W2RuPt (I4/mmm)

The starting structure is a calculated one from the Alexandria database (agm003186685).

Method
We optimised the atoms and lattice with plane-wave r2SCAN, keeping the symmetry. For comparison we relaxed it with the hybrid HSE06.

Computing times, on virtual CPUs of a shared AMD EPYC server
Method | k-points | One run
r2SCAN | 13×13×13 | 42 s on 1 CPU
r2SCAN+SOC | 13×13×13 | 97 s on 4 CPUs
HSE06 | 11×11×11 | 28 s on 8 CPUs
PBEsol+DMFT (w2dynamics) | 16×16×16 | not given
One run is the wall time to compute the 4-atom cell from scratch, at fixed geometry with those k-points, plus any analysis of its bands, orbitals and charges, which differs between methods. DMFT's k-points and times are for primitive cells, which can have fewer atoms, and one run covers its bands and all the iterations of its loop.

The plasma energy is the unscreened one, from the bands' slopes on the Fermi surface, which was sampled on a fine grid of its own, and not on the k-mesh. It is not the plasmon's energy, which is shifted by transitions between bands. Among metals that have been measured, Drude fits to optical data mostly come within 10% of such values for simple and noble metals. They are up to about 40% lower for transition metals and their compounds, and lower still for strongly correlated ones. The mean over directions is a root mean square. Spin-orbit coupling can matter with Pt and W: in tests on metals with 5d elements, it lowered the plasma energy by 5% typically and 17% at most. The resistivity is only the part that phonons cause in a perfect, ordered crystal, by the Boltzmann equation with harmonic phonons and no thermal expansion. In tests, half of 74 compounds measured 1.1 to 2 times r2SCAN's value, or 1.2 to 2.1 times PBEsol's, in part from their defects. A quarter measured more, carbides often several times as much, and a few about a third less than was computed. Spin-orbit coupling is left out, and can matter with Pt or W: in tests with Ta, W, Re, Ir and Pt, leaving it out put the resistivity 4 to 36% low. The mean over directions is the inverse of the mean conductivity, and is near a polycrystal's value. HSE06 tends to make a metal's bands too wide and its moments too large, so a GGA is often nearer to measurement.

Structure
The crystal is tetragonal (I4/mmm). Its primitive cell in extended XYZ format, in Å:
4
Lattice="-1.9511 1.9511 3.9237 1.9511 -1.9511 3.9237 1.9511 1.9511 -3.9237" pbc="T T T"
Ru 0 0 0
W 0 1.951 1.962
W 1.951 0 1.962
Pt 0 0 3.924

Properties
Formation energy (eV/atom): r2SCAN gives −0.159, HSE06 gives −0.205
Volume per atom (Å³): r2SCAN gives 14.94, HSE06 gives 14.78
Resistivity from phonons at 300 K (mean over directions), in μΩ cm: r2SCAN gives 10.1
Drude plasma energy (mean over directions), in eV: r2SCAN gives 6.50

It has no band gap in r2SCAN, and the states at the Fermi level are mainly W d and Ru d. It has none in HSE06 either. Dynamical mean-field theory (PBEsol+DMFT in w2dynamics; U = 4.7 eV and J = 0.62 eV on Ru d) describes the paramagnet at 600 K. Such results depend on U and J. The paramagnet is a Fermi liquid. It has a mass enhancement of 1.0 and no large unscreened d moment.

Stability
At 0 K, r2SCAN finds no imaginary vibration in a supercell of 500 atoms.